Crystal record: Ti2Fe2Ir2AlGa (P-4m2)

This crystal was derived from TiFeIrGa (F-43m) by making a 1 + 1 superlattice of Ga and Al (001) planes.

Method
Structure relaxed by HSE06 in the program VASP. Also run on that structure: RPA@r2SCAN (VASP). Relaxed separately: r2SCAN (VASP).

Computing times, on virtual CPUs of a shared Intel Xeon server
Method | k-points | One run
HSE06 (VASP) | 4×4×3 | not given
r2SCAN (VASP) | 6×6×4 | not given
rSCAN (GPAW) | 6×6×4 | 2.4 min on 4 CPUs
rMS-RPBEl (VASP) | 6×6×4 | not given
RPA@r2SCAN (VASP) | n/a | not given
One run is the wall time to compute the 8-atom cell from scratch, at fixed geometry with those k-points, plus any analysis of its bands, orbitals and charges, which differs between methods. Semilocal runs correct the energies, forces and stresses of HSE06 (VASP) for a coarse k-mesh, and a single run's time leaves them out. The RPA's time for a cell covers about twenty starts of its program, on the primitive cell and several k-meshes, which count as one run.

The properties listed below are for a state with no moment on Fe. Spin-orbit coupling is left out of the properties listed below, though the crystal holds Ir. The RPA's numerical error is about 5 meV per atom in a crystal with a clear gap and 15 in one without, or at times three times that, so it doesn't resolve smaller differences. Its formation energies count from magnetic elements whose own energies can be 0.1 to 0.2 eV per atom off. The HSE06 k-mesh is coarse, which can put its gap about 0.05 eV off.

Structure
The crystal is tetragonal (P-4m2). Its primitive cell in POSCAR format:
Ti2Fe2Ir2AlGa
1.0
0 -4.2017 0
-4.2017 0 0
0 0 -5.9484
Ti Fe Al Ga Ir
2 2 1 1 2
Direct
0 0 0
0.5 0.5 0.5
0 0.5 0.7515
0.5 0 0.2485
0.5 0.5 0
0 0 0.5
0.5 0 0.7529
0 0.5 0.2471

Properties
Method | Band gap (eV) | Formation energy (eV/atom) | Volume per atom (Å³) | Harmonic-mean hole mass (m_e)
HSE06 | 1.53 | −0.710 | 13.13 | n/a
r2SCAN | 0.41 | −0.719 | 13.19 | 0.29
RPA@r2SCAN | n/a | −0.735 | n/a | n/a

In HSE06 the valence edge is mainly Ti d and Fe d; the conduction edge is mainly Fe d and Ir d. All-electron LDA in the program FLEUR disagrees on the band gap, giving 0.00 eV.

Stability
At 0 K, the machine-learned potential PET-OMat-S finds no imaginary vibration in a supercell of 64 atoms.